Relaxed structures: Al4TeSe2S

In Al4TeSe2S, every Al atom was replaced by Ga or In. Each began in the structure of Al4TeSe2S, and the atoms and the lattice relaxed within its symmetry.

Ga4TeSe2S (P3m1), held on the lattice of Al4TeSe2S, relaxed in PBE+D3(BJ) (GPAW):
{"group": "P3m1", "cell": {"a": 3.77, "c": 16.361}, "sites": [["Ga", "1b", "1/3", "2/3", 0.1803], ["Ga", "1b", "1/3", "2/3", 0.3298], ["Ga", "1c", "2/3", "1/3", 0.6757], ["Ga", "1c", "2/3", "1/3", 0.8262], ["S", "1b", "1/3", "2/3", 0.889], ["Se", "1b", "1/3", "2/3", 0.6031], ["Se", "1c", "2/3", "1/3", 0.403], ["Te", "1c", "2/3", "1/3", 0.093]]}
